TaNi (Pm-3m)

This crystal was derived from TaRu (Pm-3m) by replacing Ru by Cu, then replacing Cu by Ni.

The geometry is from r2SCAN (our DFT code, 500 eV cutoff) under symmetry constraints. Values from the hybrid HSE06 (our DFT code) and PBEsol (VASP) follow a separate relaxation.

Computing times, on virtual CPUs of a shared AMD EPYC server
Method | k-points | One run
r2SCAN (our DFT code) | 13×13×13 | 13 s on 1 CPU
r2SCAN (GPAW) | 13×13×13 | not given
PBEsol (VASP) | 13×13×13 | not given
r2SCAN+SOC (VASP) | 13×13×13 | not given
MS2 (GPAW) | 13×13×13 | not given
HISS (our DFT code) | 11×11×11 | 37 s on 2 CPUs
HSE06 (our DFT code) | 11×11×11 | 37 s on 2 CPUs
PBEsol+DMFT (w2dynamics) | 22×22×22 | not given
One run is the wall time to compute the 2-atom cell from scratch, at fixed geometry with those k-points, plus any analysis of its bands, orbitals and charges, which differs between methods. DMFT's k-points and times are for primitive cells, which can have fewer atoms, and one run covers its bands and all the iterations of its loop.

A machine-learned potential finds that this structure, once disturbed, distorts and gains at least 149 meV per atom. The properties listed below are for a state with no moment on Ni. The Fermi velocity is from interpolated bands, which at times puts it 10 to 20% too low. HSE06 tends to make a metal's bands too wide and its moments too large, so a GGA is often nearer to measurement. The density of states is a broadened average over interpolated bands, and can be 20% or more from the value at the Fermi level itself. A review of the runs doubts the formation energy, density of states and mean Fermi velocity from HSE06 (our DFT code) and HISS (our DFT code), as a missing or small moment may come from starting with too little spin, or none.

{"space_group": "Pm-3m (No. 221)", "abc_angstrom": [3.053, 3.053, 3.053], "angles": [90, 90, 90], "sites": [["Ni", "1b", 0.5, 0.5, 0.5], ["Ta", "1a", 0, 0, 0]]}

At 0 K, PBEsol finds it unstable against strain.

Property | Method and value
Formation energy (eV/atom) | r2SCAN gives −0.037, HSE06 gives 0.024, PBEsol gives −0.080
Volume per atom (Å³) | r2SCAN gives 14.23, HSE06 gives 14.22, PBEsol gives 14.05
Density of states at E_F (states/eV per atom) | r2SCAN gives 1.33, HSE06 gives 1.19, PBEsol gives 1.32
Highest phonon at Γ (cm⁻¹) | HSE06 gives 130, PBEsol gives 140
Mean Fermi velocity (10⁵ m/s) | r2SCAN gives 3.4, HSE06 gives 3.7, PBEsol gives 3.5

It has no band gap in r2SCAN, and the states at the Fermi level are mainly Ta d and Ni d. It has none in HISS or HSE06 either. The hybrid HISS in our DFT code disagrees on the highest TO phonon at Γ, giving 32 cm⁻¹. The force field EAM disagrees on the highest TO phonon at Γ, giving 225 cm⁻¹. Dynamical mean-field theory (PBEsol+DMFT in w2dynamics; U = 8.5 eV and J = 0.93 eV on Ni d) describes the paramagnet at 600 K. Such results depend on U and J. The paramagnet is a Fermi liquid. It has a mass enhancement of 1.2 and no large unscreened d moment.